Relaxed structures: BaH2

In BaH2, one Ba atom in 8 was replaced by Sc, Y or La. All runs used one cell of 24 atoms, in which the atoms and the lattice relaxed.

Sc substituting for Ba in BaH2 (Pnma), 1 in 8, spin-polarized, relaxed in r2SCAN (VASP):
24
Lattice="-6.6094 4.1499 0.0463 6.6094 4.1499 -0.0463 0.054 -4.1499 -7.4462" pbc="T T T"
H 4.071 1.037 -6.876
Ba 1.372 1.037 -6.693
Ba -4.635 1.037 -6.63
H -1.578 1.037 -6.403
H 0.035 -1.33 -6.075
H 0.035 3.405 -6.075
H -3.063 -0.405 -4.893
H -3.063 2.48 -4.893
Ba 5.067 1.037 -4.497
H 0.301 1.037 -4.354
Sc -1.688 1.037 -4.28
H 1.05 5.187 -4.292
H -1.129 -0.703 -3.318
H -1.129 2.778 -3.318
Ba 1.584 3.026 -3.119
Ba -5.025 3.199 -3.073
H -2.882 1.037 -2.567
H -3.112 5.187 -2.023
H -0.075 5.187 -1.701
H 0.139 1.037 -1.404
Ba -1.708 3.041 -0.756
Ba 4.902 3.184 -0.802
H -4.326 3.026 -0.586
H 2.284 3.199 -0.632

Sc substituting for Ba in BaH2 (Pnma), 1 in 8, spin-polarized, relaxed in PBEsol (VASP):
24
Lattice="-6.4439 4.0963 0.0382 6.4439 4.0963 -0.0382 0.0446 -4.0963 -7.303" pbc="T T T"
H 3.936 1.024 -6.725
Ba 1.314 1.024 -6.591
Ba -4.516 1.024 -6.522
H -1.533 1.024 -6.315
H 0.012 -1.281 -5.861
H 0.012 3.329 -5.861
H -2.978 -0.441 -4.833
H -2.978 2.489 -4.833
Ba 4.939 1.024 -4.386
Sc -1.614 1.024 -4.206
H 0.383 1.024 -4.249
H 1.024 5.12 -4.24
H -1.108 -0.705 -3.237
H -1.108 2.753 -3.237
Ba 1.541 3.014 -3.065
Ba -4.903 3.131 -3.027
H -2.842 1.024 -2.514
H 3.379 1.024 -2.039
H -0.042 5.12 -1.737
H 0.108 1.024 -1.418
Ba 4.777 3.148 -0.766
Ba -1.667 2.997 -0.728
H -4.244 2.99 -0.584
H 2.2 3.154 -0.622

Y substituting for Ba in BaH2 (Pnma), 1 in 8, spin-polarized, relaxed in r2SCAN (VASP):
24
Lattice="-6.6865 4.0946 -0.0097 6.6865 4.0946 0.0097 -0.0111 -4.0946 -7.5797" pbc="T T T"
H 4.236 1.024 -6.998
Ba -4.831 1.024 -6.752
H -2.123 1.024 -6.817
Ba 1.614 1.024 -6.7
H -0.306 -0.866 -6.001
H -0.306 2.913 -6.001
H -3.226 -0.607 -5.132
H -3.226 2.654 -5.132
Y -1.626 1.024 -4.649
Ba 5.041 1.024 -4.552
H 0.508 1.024 -4.354
H 0.971 5.118 -4.373
H -1.091 -0.745 -3.38
H -1.091 2.792 -3.38
Ba 1.619 3 -3.077
Ba -5.067 3.142 -3.087
H -2.975 1.024 -2.741
H 3.56 1.024 -2.16
H 0.046 5.118 -1.579
H 0.195 1.024 -1.279
Ba -1.713 3.048 -0.842
Ba 4.973 3.093 -0.832
H -4.344 3.022 -0.579
H 2.342 3.12 -0.569

Y substituting for Ba in BaH2 (Pnma), 1 in 8, spin-polarized, relaxed in PBEsol (VASP):
24
Lattice="-6.4956 4.0366 -0.0027 6.4956 4.0366 0.0027 -0.003 -4.0366 -7.4776" pbc="T T T"
H 4.132 1.009 -6.901
Ba -4.702 1.009 -6.663
H -2.042 1.009 -6.737
Ba 1.553 1.009 -6.65
H -0.331 -0.795 -5.82
H -0.331 2.814 -5.82
H -3.143 -0.665 -5.092
H -3.143 2.683 -5.092
Y -1.551 1.009 -4.595
Ba 4.907 1.009 -4.494
H 0.613 1.009 -4.284
H 0.94 5.046 -4.329
H -1.059 -0.744 -3.323
H -1.059 2.762 -3.323
Ba 1.571 3.003 -3.004
Ba -4.925 3.052 -3.007
H -2.898 1.009 -2.693
H 3.424 1.009 -2.182
H 0.101 5.046 -1.626
H 0.196 1.009 -1.324
Ba -1.65 3.001 -0.824
Ba 4.845 3.054 -0.821
H -4.237 2.982 -0.566
H 2.259 3.073 -0.563

La substituting for Ba in BaH2 (Pnma), 1 in 8, spin-polarized, relaxed in r2SCAN (VASP):
24
Lattice="-6.6729 4.093 -0.0068 6.6729 4.093 0.0068 -0.0079 -4.093 -7.7732" pbc="T T T"
H 4.309 1.023 -7.215
H -2.28 1.023 -7.075
Ba -4.944 1.023 -6.858
Ba 1.686 1.023 -6.903
H -0.297 -0.857 -6.205
H -0.297 2.903 -6.205
H -3.388 2.885 -5.261
H 3.285 3.255 -5.254
La -1.596 1.023 -4.808
Ba 5.039 1.023 -4.74
H 0.786 1.023 -4.444
H 0.922 5.116 -4.432
H -1.037 -0.856 -3.444
H -1.037 2.903 -3.444
Ba -5.055 3.068 -3.029
Ba 1.618 3.072 -3.022
H -3.029 1.023 -2.729
H 3.532 1.023 -2.445
H 0.187 5.116 -1.519
H 0.193 1.023 -1.383
Ba -1.699 3.068 -0.892
Ba 4.974 3.071 -0.885
H -4.322 3.065 -0.546
H 2.351 3.075 -0.539

La substituting for Ba in BaH2 (Pnma), 1 in 8, spin-polarized, relaxed in PBEsol (VASP):
24
Lattice="-6.5086 4.0653 0 6.5086 4.0653 0 0 -4.0653 -7.6174" pbc="T T T"
H 4.244 1.016 -7.057
H -2.192 1.016 -6.934
Ba -4.823 1.016 -6.753
Ba 1.656 1.016 -6.768
H -0.27 -0.846 -6.003
H -0.27 2.878 -6.003
H -3.286 2.878 -5.217
H 3.222 3.22 -5.217
La -1.559 1.016 -4.691
Ba 4.925 1.016 -4.613
H 0.783 1.016 -4.36
H 0.942 5.082 -4.362
H -1.034 -0.857 -3.356
H -1.034 2.89 -3.356
Ba -4.926 3.049 -2.991
Ba 1.582 3.049 -2.991
H -2.958 1.016 -2.625
H 3.433 1.016 -2.328
H 0.168 5.082 -1.555
H 0.173 1.016 -1.438
Ba -1.653 3.048 -0.853
Ba 4.856 3.05 -0.853
H -4.244 3.038 -0.543
H 2.265 3.06 -0.543
